Relaxed structures from a DFT study of Y on Ga's site in GaN (P63mc)

They can include metastable forms and reference structures, such as a clean host or a free molecule. Learned potentials proposed many of the starting structures, and made any amorphous part.

A periodic cell (Ga35N36Y), relaxed in r2SCAN:
72
Lattice="9.5516 0 0 4.7758 8.2719 0 0 0 10.3689" pbc="T T T"
N 4.78 4.595 1.945
N 9.555 7.351 1.941
N 3.184 1.835 1.956
N 6.374 1.835 1.955
N 7.968 4.592 1.956
N 11.144 4.592 1.956
N 6.372 7.357 1.956
N 12.739 7.356 1.955
N 9.554 1.836 2.175
Ga 4.779 0.913 2.586
Ga 3.189 3.676 2.586
Ga 6.371 3.676 2.586
Ga 4.78 6.432 2.586
Ga 7.966 6.435 2.588
Ga 11.143 6.434 2.586
Ga 1.613 0.909 2.655
Ga 7.945 0.908 2.656
Ga 9.556 3.695 2.654
N 4.783 0.917 4.533
N 3.196 3.682 4.534
N 6.372 3.68 4.534
N 4.783 6.433 4.535
N 7.968 6.437 4.536
N 11.147 6.438 4.534
N 1.611 0.915 4.597
N 7.955 0.915 4.597
N 9.559 3.693 4.597
Ga 3.206 1.849 5.182
Ga 6.359 1.848 5.182
Ga 9.559 1.841 5.203
Ga 4.783 4.599 5.184
Ga 7.954 4.606 5.184
Ga 11.165 4.607 5.183
Ga 6.375 7.34 5.184
Ga 12.74 7.339 5.182
Ga 9.558 7.355 5.181
N 3.205 1.85 7.119
N 6.351 1.85 7.119
N 4.781 4.595 7.138
N 7.944 4.604 7.121
N 11.167 4.603 7.119
N 6.37 7.33 7.121
N 12.74 7.327 7.119
N 9.555 7.351 7.134
N 9.553 1.835 7.187
Ga 1.639 0.895 7.731
Ga 7.917 0.891 7.725
Ga 9.556 3.724 7.731
Ga 4.778 0.919 7.775
Ga 3.19 3.676 7.775
Ga 6.371 3.676 7.775
Ga 4.779 6.432 7.775
Ga 7.963 6.432 7.776
Ga 11.147 6.43 7.776
N 1.793 0.818 9.643
N 7.767 0.807 9.64
N 9.565 3.898 9.643
N 4.781 0.917 9.722
N 3.194 3.68 9.732
N 6.381 3.677 9.733
N 4.785 6.444 9.733
N 7.972 6.438 9.721
N 11.146 6.436 9.723
Y 9.547 1.832 10.334
Ga 3.231 1.834 10.367
Ga 6.332 1.831 10.367
Ga 4.786 4.6 10.365
Ga 7.959 4.638 10.367
Ga 11.165 4.634 10.367
Ga 6.408 7.327 10.367
Ga 12.712 7.322 10.367
Ga 9.559 7.355 10.356

A periodic cell (Ga35N36Y, charge +2), relaxed in r2SCAN:
72
Lattice="9.5516 0 0 4.7758 8.2719 0 0 0 10.3689" pbc="T T T"
Y 10.323 2.284 0.121
Ga 6.547 1.926 0.179
Ga 12.9 7.465 0.178
N 8.439 1.198 0.388
N 9.144 1.601 1.843
N 3.002 1.79 1.858
N 4.682 4.541 1.92
N 11.013 4.462 1.858
N 7.845 4.567 1.916
N 6.286 7.265 1.914
N 9.48 7.311 1.923
N 6.198 1.813 2.073
N 12.63 7.219 2.073
Ga 1.489 0.759 2.59
Ga 4.622 0.864 2.592
Ga 3.098 3.627 2.555
Ga 6.259 3.663 2.613
Ga 9.363 3.666 2.591
Ga 4.71 6.346 2.612
Ga 11.02 6.327 2.591
Ga 7.898 6.397 2.571
Ga 7.682 0.759 2.748
N 1.534 0.892 4.501
N 4.71 0.885 4.528
N 9.498 3.642 4.503
N 3.143 3.655 4.497
N 6.315 3.676 4.545
N 4.748 6.391 4.544
N 7.927 6.416 4.511
N 11.079 6.397 4.527
N 7.896 0.884 4.659
Ga 3.149 1.831 5.148
Ga 9.538 1.832 5.149
Ga 11.118 4.572 5.149
Ga 6.269 1.853 5.151
Ga 4.729 4.57 5.2
Ga 7.901 4.594 5.165
Ga 6.335 7.305 5.164
Ga 9.506 7.329 5.186
Ga 12.698 7.262 5.15
N 3.236 1.849 7.083
N 6.378 1.865 7.119
N 4.778 4.596 7.149
N 7.94 4.612 7.09
N 11.179 4.634 7.084
N 6.372 7.327 7.089
N 12.764 7.347 7.118
N 9.566 7.361 7.135
N 9.61 1.872 7.157
Ga 7.99 0.936 7.339
Ga 1.686 0.874 7.7
Ga 3.184 3.676 7.743
Ga 9.559 3.78 7.701
Ga 4.818 0.92 7.764
Ga 6.379 3.693 7.781
Ga 4.796 6.435 7.781
Ga 7.972 6.441 7.767
Ga 11.165 6.469 7.764
N 1.992 0.781 9.561
N 9.633 4.093 9.561
N 5.067 0.947 9.72
N 3.175 3.671 9.715
N 6.42 3.689 9.736
N 4.813 6.473 9.735
N 8.022 6.47 9.707
N 11.312 6.672 9.721
Ga 3.475 1.79 10.284
Ga 4.796 4.608 10.347
Ga 7.989 4.666 10.326
Ga 11.247 4.873 10.285
Ga 6.443 7.343 10.325
Ga 9.605 7.385 10.344

A periodic cell (Ga69N70Y), relaxed in r2SCAN:
140
Lattice="9.5516 5.5146 -5.1844 3.1839 11.0292 5.1844 11.1435 -2.7573 5.1844" pbc="T T T"
N 7.955 4.593 -3.227
N 11.143 4.597 -3.227
N 9.552 7.354 -3.037
Ga 6.365 3.672 -2.583
Ga 9.55 3.68 -2.59
Ga 7.94 6.423 -2.542
Ga 11.163 6.424 -2.539
N 18.893 3.554 -0.709
N 6.367 3.675 -0.63
N 9.545 3.683 -0.637
N 12.717 3.677 -0.639
N 15.859 3.668 -0.638
N 7.946 6.426 -0.601
N 11.161 6.424 -0.596
N 14.328 6.436 -0.627
N 9.553 9.21 -0.596
N 12.733 9.189 -0.629
N 11.147 11.947 -0.627
Ga 3.257 1.823 0.003
Ga 6.397 1.841 0.014
Ga 9.552 1.846 -0.006
Ga 12.743 1.843 -0.009
Ga 4.777 4.596 0.01
Ga 7.954 4.592 0.018
Ga 11.135 4.588 0.018
Ga 14.297 4.597 0.008
Ga 17.437 4.579 0
Ga 6.362 7.35 0.018
Ga 9.553 7.354 -0.003
Ga 12.741 7.357 0.022
Ga 15.92 7.356 0.009
Ga 7.949 10.107 0.018
Ga 11.15 10.113 0.022
Ga 14.323 10.107 0.011
Ga 12.739 12.866 0.009
N 9.534 1.856 1.939
N 12.757 1.856 1.937
N 4.768 -0.915 1.955
N 3.187 1.838 1.962
N 6.369 1.842 1.966
N 15.922 1.84 1.96
N 1.593 4.599 1.962
N 4.775 4.596 1.963
N 7.953 4.597 1.965
N 11.141 4.593 1.967
N 14.328 4.603 1.957
N 17.506 4.593 1.957
N 6.365 7.347 1.965
N 9.552 7.354 1.954
N 12.741 7.359 1.971
N 15.923 7.359 1.962
N 19.103 7.352 1.957
N 7.956 10.11 1.967
N 11.151 10.113 1.972
N 14.329 10.111 1.964
N 17.508 10.112 1.964
N 9.558 12.865 1.957
N 12.742 12.869 1.962
N 15.919 12.864 1.964
Ga 4.78 0.919 2.605
Ga 7.961 0.92 2.596
Ga 14.329 0.921 2.594
Ga 11.146 0.984 2.56
Ga 3.183 3.677 2.602
Ga 6.366 3.679 2.605
Ga 9.543 3.687 2.604
Ga 12.74 3.687 2.603
Ga 15.913 3.677 2.602
Ga 4.776 6.432 2.606
Ga 7.962 6.436 2.598
Ga 11.143 6.436 2.594
Ga 14.332 6.437 2.599
Ga 17.512 6.432 2.595
Ga 20.696 6.457 2.646
Ga 6.373 9.18 2.604
Ga 9.553 9.19 2.594
Ga 12.742 9.195 2.613
Ga 15.917 9.195 2.608
Ga 19.102 9.19 2.596
Ga 7.971 11.948 2.603
Ga 14.329 11.945 2.608
Ga 11.148 11.952 2.599
Ga 17.515 11.951 2.596
Ga 15.918 14.706 2.596
N 11.147 1.157 4.475
N 11.145 6.441 4.544
N 14.338 6.444 4.545
N 17.514 6.424 4.547
N 9.559 9.187 4.544
N 19.096 9.173 4.545
N 4.986 11.831 4.475
N 17.509 11.946 4.542
N 20.659 11.899 4.547
N 11.159 11.951 4.545
N 7.964 0.916 4.554
N 14.325 0.917 4.553
N 6.365 3.679 4.557
N 9.531 3.725 4.552
N 12.76 3.73 4.552
N 15.919 3.676 4.555
N 4.777 6.428 4.557
N 7.965 6.436 4.551
N 6.4 9.148 4.552
N 3.185 9.195 4.554
N 12.744 9.195 4.569
N 15.917 9.195 4.566
N 8.02 11.942 4.552
N 14.331 11.942 4.565
Y 11.142 -0.922 5.13
Ga 9.532 1.904 5.185
Ga 12.759 1.908 5.188
Ga 7.946 4.612 5.197
Ga 11.144 4.608 5.186
Ga 14.344 4.619 5.199
Ga 6.376 7.332 5.197
Ga 12.739 7.346 5.177
Ga 15.926 7.349 5.178
Ga 9.556 7.355 5.188
Ga 4.824 10.059 5.186
Ga 7.971 10.104 5.186
Ga 11.14 10.116 5.177
Ga 14.33 10.111 5.227
Ga 17.52 10.114 5.175
Ga 20.682 10.083 5.192
Ga 22.236 12.811 5.185
Ga 19.093 12.861 5.189
N 11.142 4.588 7.139
N 12.732 7.327 7.122
N 15.925 7.33 7.123
N 9.553 7.354 7.14
N 11.119 10.12 7.122
N 17.538 10.12 7.121
N 14.331 4.596 7.151
N 14.328 10.111 7.213
Ga 12.679 9.159 7.745
Ga 15.977 9.162 7.744
Ga 12.737 3.681 7.789
Ga 11.137 6.422 7.781
Ga 14.329 6.435 7.781
Ga 9.538 9.192 7.782

A periodic cell (Ga35N36Y), relaxed in HSE06:
72
Lattice="9.5516 0 0 4.7758 8.2719 0 0 0 10.3689" pbc="T T T"
N 4.78 4.595 1.945
N 9.555 7.351 1.943
N 3.182 1.835 1.956
N 6.375 1.834 1.956
N 7.968 4.591 1.956
N 11.143 4.591 1.956
N 6.371 7.358 1.956
N 12.739 7.356 1.956
N 9.553 1.836 2.158
Ga 4.778 0.915 2.587
Ga 3.189 3.676 2.585
Ga 6.371 3.676 2.585
Ga 4.78 6.433 2.585
Ga 7.966 6.434 2.588
Ga 11.144 6.433 2.587
Ga 1.61 0.911 2.653
Ga 7.947 0.909 2.655
Ga 9.556 3.692 2.653
N 4.784 0.918 4.535
N 3.196 3.682 4.534
N 6.373 3.682 4.535
N 4.785 6.433 4.535
N 7.971 6.438 4.536
N 11.148 6.438 4.535
N 1.612 0.916 4.596
N 7.955 0.915 4.597
N 9.56 3.693 4.596
Ga 3.206 1.849 5.181
Ga 6.36 1.849 5.181
Ga 9.559 1.841 5.204
Ga 4.785 4.599 5.181
Ga 7.955 4.607 5.183
Ga 11.165 4.607 5.182
Ga 6.377 7.34 5.183
Ga 12.742 7.339 5.181
Ga 9.56 7.356 5.182
N 3.206 1.85 7.119
N 6.35 1.849 7.119
N 4.78 4.595 7.137
N 7.944 4.604 7.122
N 11.167 4.603 7.12
N 6.371 7.33 7.122
N 12.739 7.327 7.119
N 9.555 7.351 7.136
N 9.553 1.835 7.193
Ga 1.641 0.894 7.732
Ga 7.915 0.89 7.728
Ga 9.556 3.726 7.733
Ga 4.778 0.919 7.776
Ga 3.19 3.677 7.775
Ga 6.37 3.676 7.775
Ga 4.779 6.432 7.774
Ga 7.963 6.432 7.776
Ga 11.147 6.43 7.776
N 1.779 0.824 9.647
N 7.781 0.815 9.646
N 9.564 3.882 9.648
N 4.78 0.917 9.724
N 3.192 3.679 9.733
N 6.382 3.676 9.733
N 4.784 6.445 9.733
N 7.97 6.437 9.723
N 11.146 6.435 9.724
Y 9.548 1.832 10.332
Ga 3.227 1.832 10.365
Ga 6.333 1.828 10.365
Ga 4.786 4.6 10.364
Ga 7.961 4.637 10.365
Ga 11.161 4.633 10.365
Ga 6.407 7.33 10.364
Ga 12.711 7.325 10.365
Ga 9.558 7.355 10.356

A periodic cell (Ga35N36Y, charge +2), relaxed in HSE06:
72
Lattice="9.5516 0 0 4.7758 8.2719 0 0 0 10.3689" pbc="T T T"
Y 10.313 2.278 0.11
Ga 6.538 1.927 0.181
Ga 12.896 7.457 0.181
N 8.432 1.194 0.387
N 9.148 1.603 1.831
N 3.002 1.789 1.863
N 4.685 4.543 1.923
N 11.012 4.462 1.863
N 7.849 4.566 1.917
N 6.287 7.27 1.916
N 9.482 7.312 1.925
N 6.2 1.814 2.075
N 12.632 7.22 2.076
Ga 1.497 0.76 2.593
Ga 4.625 0.865 2.594
Ga 3.1 3.628 2.55
Ga 6.261 3.666 2.613
Ga 9.368 3.673 2.594
Ga 4.713 6.347 2.613
Ga 11.021 6.33 2.593
Ga 7.898 6.398 2.566
Ga 7.689 0.763 2.743
N 1.535 0.893 4.503
N 4.71 0.887 4.529
N 9.5 3.643 4.505
N 3.144 3.655 4.495
N 6.318 3.676 4.545
N 4.749 6.393 4.545
N 7.929 6.417 4.509
N 11.082 6.395 4.529
N 7.9 0.886 4.656
Ga 9.541 1.833 5.149
Ga 6.271 1.853 5.147
Ga 12.699 7.263 5.147
Ga 3.15 1.832 5.152
Ga 4.731 4.571 5.198
Ga 7.902 4.595 5.166
Ga 11.12 4.572 5.152
Ga 6.337 7.305 5.166
Ga 9.508 7.329 5.183
N 3.237 1.849 7.086
N 6.378 1.864 7.116
N 4.777 4.595 7.149
N 7.938 4.611 7.092
N 11.181 4.635 7.086
N 6.371 7.325 7.091
N 12.763 7.348 7.115
N 9.567 7.361 7.133
N 9.61 1.872 7.156
Ga 7.991 0.937 7.315
Ga 1.686 0.874 7.699
Ga 3.184 3.676 7.744
Ga 9.56 3.78 7.699
Ga 4.819 0.92 7.763
Ga 6.378 3.691 7.781
Ga 4.794 6.434 7.781
Ga 7.973 6.441 7.766
Ga 11.166 6.47 7.764
N 1.981 0.785 9.565
N 9.63 4.082 9.565
N 5.057 0.95 9.723
N 3.177 3.672 9.716
N 6.418 3.688 9.736
N 4.81 6.472 9.736
N 8.023 6.47 9.707
N 11.309 6.661 9.724
Ga 3.461 1.794 10.288
Ga 4.796 4.608 10.349
Ga 7.986 4.666 10.326
Ga 11.244 4.858 10.288
Ga 6.441 7.34 10.325
Ga 9.607 7.385 10.346

A periodic cell (Ga35N36Y), relaxed in DD-RSH-CAM:
72
Lattice="9.5516 0 0 4.7758 8.2719 0 0 0 10.3689" pbc="T T T"
N 4.78 4.595 1.946
N 9.554 7.351 1.944
N 3.182 1.835 1.956
N 6.375 1.834 1.956
N 7.968 4.591 1.956
N 11.142 4.591 1.956
N 6.371 7.358 1.956
N 12.738 7.356 1.956
N 9.553 1.836 2.157
Ga 4.778 0.915 2.586
Ga 3.189 3.676 2.584
Ga 6.371 3.676 2.584
Ga 4.78 6.433 2.584
Ga 7.966 6.434 2.587
Ga 11.144 6.434 2.586
Ga 1.61 0.911 2.654
Ga 7.947 0.909 2.655
Ga 9.556 3.692 2.654
N 4.784 0.918 4.535
N 3.196 3.682 4.535
N 6.374 3.682 4.535
N 4.785 6.434 4.535
N 7.971 6.439 4.537
N 11.149 6.438 4.536
N 1.612 0.916 4.598
N 7.956 0.915 4.598
N 9.56 3.693 4.597
Ga 3.206 1.849 5.181
Ga 6.36 1.849 5.181
Ga 9.559 1.841 5.203
Ga 4.785 4.599 5.18
Ga 7.955 4.607 5.183
Ga 11.165 4.607 5.182
Ga 6.377 7.34 5.182
Ga 12.742 7.339 5.181
Ga 9.56 7.356 5.181
N 3.205 1.85 7.12
N 6.35 1.849 7.12
N 4.78 4.595 7.137
N 7.944 4.604 7.122
N 11.167 4.603 7.12
N 6.37 7.33 7.122
N 12.738 7.327 7.12
N 9.555 7.351 7.136
N 9.553 1.835 7.193
Ga 1.641 0.894 7.731
Ga 7.915 0.891 7.728
Ga 9.556 3.726 7.733
Ga 4.778 0.919 7.775
Ga 3.19 3.677 7.774
Ga 6.37 3.676 7.774
Ga 4.779 6.432 7.773
Ga 7.962 6.432 7.776
Ga 11.147 6.43 7.776
N 1.776 0.826 9.649
N 7.786 0.817 9.647
N 9.564 3.879 9.649
N 4.781 0.917 9.725
N 3.192 3.679 9.733
N 6.382 3.676 9.733
N 4.784 6.445 9.733
N 7.971 6.437 9.724
N 11.146 6.435 9.725
Y 9.548 1.832 10.334
Ga 3.228 1.831 10.364
Ga 6.333 1.828 10.364
Ga 4.786 4.6 10.363
Ga 7.961 4.637 10.364
Ga 11.16 4.634 10.364
Ga 6.407 7.329 10.363
Ga 12.71 7.325 10.364
Ga 9.558 7.354 10.356

A periodic cell (Ga35N36Y, charge +2), relaxed in DD-RSH-CAM:
72
Lattice="9.5516 0 0 4.7758 8.2719 0 0 0 10.3689" pbc="T T T"
Y 10.301 2.271 0.105
Ga 6.534 1.929 0.186
Ga 12.896 7.452 0.186
N 8.43 1.192 0.392
N 9.153 1.607 1.832
N 3.001 1.789 1.863
N 4.685 4.543 1.923
N 11.011 4.461 1.863
N 7.849 4.567 1.917
N 6.287 7.269 1.916
N 9.483 7.313 1.926
N 6.201 1.816 2.08
N 12.633 7.219 2.08
Ga 3.1 3.628 2.55
Ga 1.499 0.758 2.595
Ga 4.626 0.866 2.594
Ga 6.262 3.667 2.614
Ga 9.367 3.676 2.596
Ga 4.715 6.346 2.614
Ga 11.023 6.33 2.593
Ga 7.899 6.398 2.566
Ga 7.693 0.765 2.738
N 1.538 0.893 4.505
N 4.71 0.887 4.53
N 9.501 3.645 4.507
N 3.145 3.655 4.496
N 6.319 3.678 4.546
N 4.751 6.392 4.546
N 7.929 6.418 4.51
N 11.082 6.396 4.529
N 7.902 0.887 4.654
Ga 9.543 1.834 5.145
Ga 6.272 1.854 5.144
Ga 12.7 7.264 5.143
Ga 3.151 1.833 5.152
Ga 4.732 4.571 5.198
Ga 7.902 4.596 5.166
Ga 11.121 4.572 5.152
Ga 6.338 7.305 5.166
Ga 9.509 7.33 5.182
N 3.237 1.849 7.087
N 6.376 1.865 7.113
N 4.777 4.595 7.149
N 7.938 4.611 7.093
N 11.18 4.635 7.088
N 6.371 7.325 7.093
N 12.763 7.346 7.112
N 9.567 7.361 7.134
N 9.611 1.873 7.152
Ga 7.991 0.937 7.303
Ga 1.686 0.874 7.697
Ga 3.184 3.676 7.744
Ga 9.56 3.78 7.698
Ga 4.821 0.92 7.763
Ga 6.378 3.691 7.78
Ga 4.793 6.435 7.78
Ga 7.973 6.441 7.766
Ga 11.167 6.471 7.763
N 1.974 0.789 9.567
N 9.63 4.074 9.567
N 5.056 0.951 9.724
N 3.174 3.67 9.716
N 6.418 3.688 9.737
N 4.81 6.472 9.736
N 8.022 6.47 9.708
N 11.309 6.66 9.726
Ga 3.458 1.793 10.287
Ga 4.794 4.607 10.349
Ga 7.986 4.666 10.325
Ga 11.242 4.856 10.288
Ga 6.441 7.341 10.324
Ga 9.606 7.385 10.346
